Relaxed structures: La2NiZnO6

Films of La2NiZnO6 with (11-20) faces were cut to different thicknesses. Each has the bulk's composition, and bare surfaces. The in-plane lattice was held at the bulk's, and all atoms relaxed.

La2NiZnO6 (R-3), relaxed in r2SCAN (VASP):
{"group": "R-3", "cell": {"a": 5.511, "c": 13.149}, "sites": [["La", "6c", 0, 0, 0.249], ["Ni", "3a", 0, 0, 0], ["O", "18f", 0.0156, 0.5657, 0.7479], ["Zn", "3b", 0, 0, 0.5]]}

The (11-20) surface of La2NiZnO6 (R-3), 5.5 Å film, relaxed in r2SCAN (VASP):
20
Lattice="5.4158 0.019 0 -0.2191 7.7237 0 0 0 18.2921" pbc="T T F"
O 0.897 3.893 6.791
O 4.354 7.72 6.788
O 2.648 2.017 7.671
La 5.334 1.992 7.748
Zn 2.925 0.023 7.78
La -0.158 5.824 7.787
Ni 2.37 3.862 7.859
O 2.364 5.748 7.975
O 4.045 3.897 8.676
O 1.195 0.202 8.902
O 1.403 3.67 9.39
O 3.75 7.717 9.616
O 0.016 5.848 10.317
Ni 0.228 0.009 10.433
La 2.68 1.898 10.544
Zn 5.09 3.867 10.512
La 2.537 5.771 10.505
O -0.05 1.855 10.621
O 3.441 3.894 11.504
O 1.482 7.702 11.501

The (11-20) surface of La2NiZnO6 (R-3), 5.5 Å film, relaxed in PBEsol (VASP):
20
Lattice="5.3761 0.0001 0 -0.2443 7.6848 0 0 0 18.2921" pbc="T T F"
O 0.842 3.886 6.799
O 4.303 7.663 6.789
O 2.633 2.006 7.615
Zn 2.901 0.013 7.764
La 5.279 1.977 7.758
La 5.191 5.8 7.806
Ni 2.319 3.829 7.862
O 2.297 5.708 8.009
O 3.985 3.861 8.692
O 1.223 0.26 8.889
O 1.343 3.582 9.403
O 3.713 7.666 9.601
O 0.024 5.819 10.283
Ni 0.246 0.014 10.43
La 2.663 1.866 10.534
Zn 5.041 3.83 10.528
La 2.507 5.727 10.486
O 5.309 1.837 10.678
O 3.395 3.865 11.503
O 1.479 7.642 11.493

The (11-20) surface of La2NiZnO6 (R-3), 8.2 Å film, relaxed in r2SCAN (VASP):
30
Lattice="5.4158 0.019 0 -0.2191 7.7237 0 0 0 21.0405" pbc="T T F"
O 0.9 3.91 6.846
O 4.336 7.731 6.754
Zn 2.857 0.04 7.717
O 2.631 2.042 7.664
La 5.322 1.959 7.753
La 5.232 5.882 7.815
Ni 2.396 3.878 7.871
O 2.401 5.761 7.956
O 4.07 3.876 8.782
O 1.116 0.182 8.955
O 1.523 3.746 9.429
O 3.881 0.047 9.489
O -0.095 5.861 10.358
Ni 0 0 10.52
La 2.659 1.877 10.523
Zn -0.11 3.862 10.52
La 2.538 5.866 10.518
O 5.292 1.882 10.683
O 3.674 3.997 11.612
O 1.316 7.696 11.552
O 4.081 7.56 12.085
O 1.126 3.867 12.258
O 2.796 1.982 13.085
La -0.035 1.861 13.226
Ni 2.801 3.864 13.169
La -0.126 5.784 13.288
Zn 2.339 7.702 13.323
O 2.566 5.701 13.377
O 4.296 3.833 14.194
O 0.861 0.012 14.286

The (11-20) surface of La2NiZnO6 (R-3), 8.2 Å film, relaxed in PBEsol (VASP):
30
Lattice="5.3761 0.0001 0 -0.2443 7.6848 0 0 0 21.0405" pbc="T T F"
O 0.864 3.898 6.849
O 4.287 7.673 6.761
O 2.612 2.023 7.605
Zn 2.835 0.032 7.711
La 5.274 1.938 7.76
La 5.174 5.837 7.831
Ni 2.357 3.845 7.871
O 2.336 5.728 7.998
O 4.024 3.831 8.779
O 1.118 0.225 8.959
O 1.497 3.689 9.44
O 3.846 0.051 9.489
O -0.104 5.832 10.308
Ni 0 0 10.52
La 2.634 1.856 10.529
Zn -0.122 3.842 10.52
La 2.498 5.829 10.511
O 5.236 1.853 10.732
O 3.635 3.996 11.6
O 1.285 7.634 11.552
O 4.013 7.46 12.082
O 1.108 3.853 12.261
O 2.796 1.957 13.042
La -0.043 1.848 13.21
Ni 2.774 3.84 13.169
La -0.142 5.747 13.281
Zn 2.297 7.653 13.33
O 2.52 5.662 13.436
O 4.268 3.787 14.191
O 0.845 0.012 14.28

The (11-20) surface of La2NiZnO6 (R-3), 11.0 Å film, relaxed in r2SCAN (VASP):
40
Lattice="5.4158 0.019 0 -0.2191 7.7237 0 0 0 23.7889" pbc="T T F"
O 4.566 0.018 6.769
O 0.895 3.922 6.834
O 2.637 2.055 7.644
Zn 2.869 0.053 7.734
La 5.328 1.978 7.76
La 5.242 5.892 7.812
Ni 2.39 3.885 7.862
O 2.386 5.775 7.968
O 4.055 3.888 8.781
O 1.144 0.229 8.991
O 1.488 3.736 9.403
O 3.893 0.071 9.513
O -0.078 5.883 10.32
Ni 0.017 0.014 10.539
La 2.641 1.91 10.535
Zn 5.23 3.903 10.504
La 2.523 5.851 10.505
O 5.285 1.896 10.717
O 1.334 7.68 11.632
O 3.643 4.064 11.707
O 4.152 7.55 12.082
O 1.045 3.915 12.157
O 2.729 1.994 13.072
Ni 2.581 3.858 13.25
La -0.043 1.962 13.254
La -0.144 5.744 13.284
Zn 2.565 7.711 13.285
O 2.457 5.712 13.469
O 4.121 3.819 14.276
O 1.111 0.136 14.386
O 1.454 3.642 14.798
O 3.74 7.726 15.008
O -0.007 5.82 15.82
Ni -0.01 7.71 15.926
La 2.687 1.913 16.029
La 2.553 5.722 15.977
O -0.039 1.817 16.145
Zn 5.145 3.838 16.055
O 3.448 3.873 17.02
O 1.485 7.673 16.955

The (11-20) surface of La2NiZnO6 (R-3), 11.0 Å film, relaxed in PBEsol (VASP):
40
Lattice="5.3761 0.0001 0 -0.2443 7.6848 0 0 0 23.7889" pbc="T T F"
O 4.532 0 6.779
O 0.85 3.917 6.835
O 2.603 2.04 7.578
Zn 2.841 0.052 7.735
La 5.276 1.959 7.76
La 5.175 5.842 7.824
Ni 2.345 3.854 7.86
O 2.331 5.741 8.007
O 4.002 3.832 8.785
O 1.141 0.269 8.993
O 1.453 3.684 9.409
O 3.857 0.085 9.518
O -0.104 5.854 10.269
Ni 0.02 0.014 10.54
La 2.61 1.89 10.539
Zn 5.171 3.862 10.508
La 2.484 5.809 10.498
O 5.251 1.869 10.772
O 1.308 7.602 11.625
O 3.602 4.062 11.709
O 4.096 7.465 12.08
O 1.013 3.926 12.164
O 2.691 1.973 13.017
Ni 2.546 3.829 13.249
La -0.044 1.952 13.25
La -0.163 5.718 13.29
Zn 2.526 7.665 13.281
O 2.426 5.673 13.52
O 4.085 3.757 14.271
O 1.113 0.158 14.379
O 1.425 3.574 14.796
O 3.939 0.01 15.004
O -0.01 5.787 15.782
Ni -0.024 7.674 15.928
La 2.666 1.883 16.028
La 2.523 5.685 15.964
Zn 5.101 3.791 16.053
O -0.037 1.803 16.211
O 3.41 3.843 17.01
O 1.471 7.611 16.954
